Crystal record: Ga2SiS (I-42d)

The starting structure is a calculated one from the Alexandria database (agm002892936).

The geometry is from r2SCAN (our DFT code, 500 eV cutoff) under symmetry constraints. Values from the hybrid HSE06 (our DFT code), PBEsol (our DFT code) and the machine-learned potential PET-OMat-S follow a separate relaxation.

Computing times, on virtual CPUs of a shared AMD EPYC server
Method | k-points | One run
r2SCAN (our DFT code) | 6×6×6 | 58 s on 1 CPU
PBEsol (our DFT code) | 6×6×6 | 37 s on 1 CPU
r2SCAN+D4 (our DFT code) | 6×6×6 | 33 s on 1 CPU
r2SCAN-L (VASP) | 6×6×6 | not given
DD-RSH-CAM (VASP) | 3×3×3 | not given
HSE06 (our DFT code) | 3×3×3 | 56 s on 1 CPU
PET-OMat-S | n/a | under 1 s on 1 CPU
One run is the wall time to compute the 8-atom cell from scratch, at fixed geometry with those k-points, plus any analysis of its bands, orbitals and charges, which differs between methods. One run of DD-RSH-CAM (VASP) leaves out the run for its permittivity. Semilocal runs correct the energies, forces and stresses of HSE06 (our DFT code) for a coarse k-mesh, and a single run's time leaves them out.

The formation energy's elemental references include the S8 molecule. The HSE06 k-mesh is coarse, which can put its gap about 0.05 eV off. A review of the runs doubts the band gap from DD-RSH-CAM (VASP), as the step to a band edge, which was taken from another method's bands, may not hold here.

The crystal is tetragonal (I-42d). Its primitive cell in fractional coordinates:
a, b, c = 6.847, 6.847, 6.847 Å; α, β, γ = 132.32°, 132.32°, 69.73°
Si 0.75 0.25 0.5
Si 0 0 0
S 0.25 0.75 0.5
S 0.5 0.5 0
Ga 0.6358 0.625 0.5108
Ga 0.375 0.8858 0.0108
Ga 0.1142 0.125 0.4892
Ga 0.875 0.3642 0.9892

Ga has 2 S at 2.44 and 2 Si at 2.38 Å.

Property | r2SCAN | HSE06 | PBEsol | PET-OMat-S
Band gap (eV) | 1.70 | 2.09 | 1.32 | n/a
Formation energy (eV/atom) | −0.348 | −0.322 | −0.271 | −0.266
Volume per atom (Å³) | 21.52 | 21.71 | 21.32 | 22.29
Mean static permittivity | 13.9 | n/a | 15.7 | n/a
Bulk modulus (GPa) | n/a | 68 | 67 | 60
Mean electronic permittivity | 10.21 | n/a | 12.07 | n/a
Shear modulus (GPa) | n/a | 40 | 37 | 38
Debye temperature from elasticity (K) | n/a | 385 | 369 | 374
Highest TO phonon at Γ (cm⁻¹) | 412 | 414 | 402 | 399

In r2SCAN the gap is indirect; the valence edge is mainly Si p, Ga p and S p; the conduction edge is mainly Ga p and Ga s.

At 0 K, r2SCAN finds no imaginary vibration at the zone centre.